Relaxed structures: SnFe3Ge2

In SnFe3Ge2, the spins of the Fe atoms were started parallel, alternating in sign from one plane of Fe to the next, or absent. The atoms, the lattice and the sizes of the moments relaxed in each state.

SnFe3Ge2 (P-6m2), spins alternating (0001) planes, relaxed in PBEsol (GPAW):
{"group": "P-6m2", "cell": {"a": 4.963, "c": 4.244}, "sites": [["Fe", "3j", 0.342, 0.171, 0], ["Ge", "1c", "1/3", "2/3", 0], ["Ge", "1f", "2/3", "1/3", 0.5], ["Sn", "1b", 0, 0, 0.5]]}

SnFe3Ge2 (P-6m2), no spin, relaxed in PBEsol (GPAW):
{"group": "P-6m2", "cell": {"a": 4.989, "c": 4.119}, "sites": [["Fe", "3j", 0.1722, 0.3443, 0], ["Ge", "1d", "1/3", "2/3", 0.5], ["Ge", "1e", "2/3", "1/3", 0], ["Sn", "1b", 0, 0, 0.5]]}
